Relaxed structures: Co3Pd

In Co3Pd, one Pd atom in 8 was replaced by Ni, Ag or In. All runs used one cell of 32 atoms, in which the atoms and the lattice relaxed.

Ni substituting for Pd in Co3Pd (Pmm2), 1 in 8, spin-polarized, relaxed in LDA:
{"group": "Imm2", "cell": {"a": 8.045, "b": 10.096, "c": 8.726}, "sites": [["Co", "4c", 0.2445, 0.5, 0.8347], ["Co", "4c", 0.2491, 0, 0.8398], ["Co", "4d", 0, 0.1249, 0.4176], ["Co", "4d", 0, 0.1254, 0.9183], ["Co", "4d", 0, 0.3776, 0.9143], ["Co", "4d", 0, 0.3783, 0.4211], ["Co", "8e", 0.2465, 0.3786, 0.5777], ["Co", "8e", 0.2494, 0.1249, 0.5738], ["Co", "8e", 0.2497, 0.2509, 0.3407], ["Ni", "2b", 0, 0.5, 0.6665], ["Pd", "2a", 0, 0, 0.1681], ["Pd", "2a", 0, 0, 0.6676], ["Pd", "2b", 0, 0.5, 0.1676], ["Pd", "4d", 0, 0.2501, 0.1669], ["Pd", "4d", 0, 0.2542, 0.668]]}

Ag substituting for Pd in Co3Pd (Pmm2), 1 in 8, spin-polarized, relaxed in LDA:
{"group": "Imm2", "cell": {"a": 8.077, "b": 10.163, "c": 8.789}, "sites": [["Ag", "2b", 0, 0.5, 0.6688], ["Co", "4c", 0.2471, 0, 0.3423], ["Co", "4c", 0.2496, 0.5, 0.34], ["Co", "4d", 0, 0.1251, 0.9178], ["Co", "4d", 0, 0.1253, 0.4183], ["Co", "4d", 0, 0.3738, 0.4165], ["Co", "4d", 0, 0.3741, 0.9197], ["Co", "8e", 0.248, 0.1261, 0.0726], ["Co", "8e", 0.2496, 0.2506, 0.8394], ["Co", "8e", 0.2499, 0.3746, 0.0747], ["Pd", "2a", 0, 0, 0.1676], ["Pd", "2a", 0, 0, 0.6679], ["Pd", "2b", 0, 0.5, 0.1678], ["Pd", "4d", 0, 0.2492, 0.6677], ["Pd", "4d", 0, 0.2502, 0.1682]]}

In substituting for Pd in Co3Pd (Pmm2), 1 in 8, spin-polarized, relaxed in LDA:
{"group": "Imm2", "cell": {"a": 8.098, "b": 10.165, "c": 8.817}, "sites": [["Co", "4c", 0.2433, 0, 0.3444], ["Co", "4c", 0.25, 0.5, 0.3386], ["Co", "4d", 0, 0.1251, 0.9175], ["Co", "4d", 0, 0.1262, 0.419], ["Co", "4d", 0, 0.3721, 0.9223], ["Co", "4d", 0, 0.3737, 0.4141], ["Co", "8e", 0.2454, 0.1257, 0.0703], ["Co", "8e", 0.2497, 0.2513, 0.8395], ["Co", "8e", 0.25, 0.3741, 0.0753], ["In", "2b", 0, 0.5, 0.6709], ["Pd", "2a", 0, 0, 0.1682], ["Pd", "2a", 0, 0, 0.6676], ["Pd", "2b", 0, 0.5, 0.1671], ["Pd", "4d", 0, 0.2493, 0.6679], ["Pd", "4d", 0, 0.2501, 0.169]]}
